Orthorhombic GaB7In4P8As4 from first principles

GaB7In4P8As4 was modelled from Ga2AlP2As (Pmm2; itself made from GaP by substitution) by replacing Al by In, then replacing 87.5% of the Ga by B in an ordered pattern.

Structure relaxed by r2SCAN in the program VASP. Also run on that structure: the hybrid HSE06 (VASP). Relaxed separately: PBEsol (VASP).

Computing times, on virtual CPUs of a shared Intel Xeon server
Method | k-points | One run
r2SCAN (VASP) | 6×6×6 | 3.5 min on 16 CPUs
PBEsol (VASP) | 6×6×6 | 2.9 min on 8 CPUs
HSE06 (VASP) | 3×3×3 | 19 min on 16 CPUs
One run is the wall time to compute the 24-atom cell from scratch, at fixed geometry with those k-points, plus any analysis of its bands, orbitals and charges, which differs between methods.

The formation energy's elemental references include orthorhombic P. The density of states is a broadened average over interpolated bands, and can be 20% or more from the value at the Fermi level itself.

The crystal is orthorhombic, Fmm2 (No. 42), with a = 7.121 Å, b = 7.147 Å, c = 32.199 Å. Its sites are In 8b (1/4, 1/4, 0.0017), 4a (0, 0, 0.2460), 4a (0, 0, 0.7486); P 8c (0, 0.253, 0.1937), 8c (0, 0.270, 0.3733), 8d (0.282, 0, 0.4487), 8c (0, 0.256, 0.0556); B 4a (0, 0, 0.0873), 4a (0, 0, 0.5886), 8b (1/4, 1/4, 0.1613), 8b (1/4, 1/4, 0.3399), 4a (0, 0, 0.9099); Ga 4a (0, 0, 0.4135); As 8d (0.249, 0, 0.1246), 8d (0.243, 0, 0.3042).

At 0 K, the machine-learned potential PET-OMat-S finds no imaginary vibration at the zone centre. Its r2SCAN energy of mixing from Ga2InP2As and B2InP2As in the Pmm2 structure is +29 meV/atom.

Band gap (eV): r2SCAN gives 0.06, HSE06 gives 0.52, PBEsol gives 0.00
Formation energy (eV/atom): r2SCAN gives −0.054, PBEsol gives 0.023
Volume per atom (Å³): r2SCAN gives 17.07, PBEsol gives 16.83
Density of states within 0.4 eV of E_F (states/eV per atom): PBEsol gives 0.08

The r2SCAN gap is so narrow that the bands may be crossed or inverted.